Relaxed structures: CsCaF3

One point defect at a time was put into CsCaF3: Ca-on-Cs antisite; O interstitial. The perfect cell has 35 atoms. Its lattice was held, and the atoms relaxed.

A neutral Ca-on-Cs antisite in CsCaF3 (Pm-3m), 35-atom cell, spin-polarized, relaxed in PBE (Quantum ESPRESSO):
35
Lattice="4.578 -4.578 -4.578 -4.578 0 -9.156 0 9.156 -4.578" pbc="T T T"
Ca -0.2 4.771 -17.413
F -0.032 2.619 -16.296
Cs 0.074 0.008 -13.758
F -2.244 2.357 -13.762
F -2.075 6.703 -13.734
Cs -0.02 4.544 -13.592
F -2.056 -0.012 -11.762
F 2.127 4.58 -11.583
F -0.016 -2.475 -11.537
Ca -2.274 6.891 -11.482
F 2.222 0.003 -11.414
Ca -2.318 2.24 -11.434
F -0.002 2.286 -11.425
Ca 2.326 2.322 -11.432
F -2.316 4.611 -11.433
Cs -0.011 0.007 -9.179
Cs -0.007 4.528 -9.237
F -2.381 6.924 -9.208
F 2.249 -2.302 -9.15
F 2.189 2.216 -9.134
F -2.272 2.362 -9.136
F -0.004 6.602 -7.193
F -2.631 0.044 -7.124
F 2.46 4.57 -6.981
Ca 2.253 2.243 -6.862
Ca -2.282 2.333 -6.855
Ca 2.362 -2.338 -6.807
F 2.343 -0.017 -6.763
F -0.019 2.243 -6.819
F 0.016 -2.162 -6.741
Cs -0.006 4.609 -4.589
F 2.68 -2.661 -4.507
Cs -0.022 0.031 -4.488
F 0.015 2.454 -2.503
Ca 2.163 -2.178 -2.21

A neutral O interstitial in CsCaF3 (Pm-3m), 35-atom cell, relaxed in PBE (Quantum ESPRESSO):
36
Lattice="4.578 -4.578 -4.578 -4.578 0 -9.156 0 9.156 -4.578" pbc="T T T"
F 0.014 2.091 -16.03
Cs 0.011 -0.039 -13.749
F -2.262 2.258 -13.726
F -2.284 6.802 -13.731
Cs -0.09 4.527 -13.551
F 0.031 -2.149 -11.455
Ca 2.316 2.262 -11.474
F 2.313 4.548 -11.478
Ca -2.231 -2.328 -11.445
F -2.299 -0.037 -11.44
Ca -2.277 2.237 -11.429
F 0.02 2.245 -11.437
F -2.262 4.512 -11.414
F 0.026 6.717 -11.427
Ca -2.27 6.778 -11.44
F 2.303 -2.299 -9.174
Cs 0.088 -0.016 -9.248
F -2.283 2.251 -9.157
F 2.325 2.272 -9.179
F -2.297 6.84 -9.166
Cs 0.042 4.55 -9.141
Ca 2.29 -2.308 -6.893
F -3.217 -0.022 -6.874
O -1.716 -0.034 -6.881
F 2.242 -0.032 -6.878
Ca -2.237 2.321 -6.88
Ca 2.329 2.261 -6.874
F 0.055 2.388 -6.876
F 2.403 4.549 -6.876
F -2.222 4.579 -6.896
F 0.037 6.83 -6.895
Cs -0.091 9.118 -4.775
F 2.323 -2.329 -4.592
Cs 0.028 4.549 -4.586
Cs 0.094 -0.03 -4.523
F 0.009 2.264 -2.307
